Relaxed structures: MgSe

A uniaxial stress strained MgSe along [1-100]. Positive strain is tensile. The atoms and the rest of the lattice relaxed, so that the only stress is the imposed one.

MgSe (P63mc), -0.75% uniaxial strain along [1-100], relaxed in PBEsol (VASP):
{"group": "Cmc2_1", "cell": {"a": 4.234, "b": 7.253, "c": 6.796}, "sites": [["Mg", "4a", 0, 0.3335, 0.0019], ["Se", "4a", 0, 0.3315, 0.6231]]}

MgSe (P63mc), -1.5% uniaxial strain along [1-100], relaxed in PBEsol (VASP):
{"group": "Cmc2_1", "cell": {"a": 4.249, "b": 7.199, "c": 6.809}, "sites": [["Mg", "4a", 0, 0.3338, 0.0015], ["Se", "4a", 0, 0.3296, 0.6235]]}

MgSe (P63mc), -2.25% uniaxial strain along [1-100], relaxed in PBEsol (VASP):
{"group": "Cmc2_1", "cell": {"a": 4.265, "b": 7.144, "c": 6.82}, "sites": [["Mg", "4a", 0, 0.3341, 0.0012], ["Se", "4a", 0, 0.3276, 0.6238]]}

MgSe (P63mc), -2.25% uniaxial strain along [1-100], other dimensions held, relaxed in PBEsol (VASP):
{"group": "Cmc2_1", "cell": {"a": 4.219, "b": 7.144, "c": 6.782}, "sites": [["Mg", "4a", 0, 0.334, 0.0011], ["Se", "4a", 0, 0.3293, 0.6239]]}
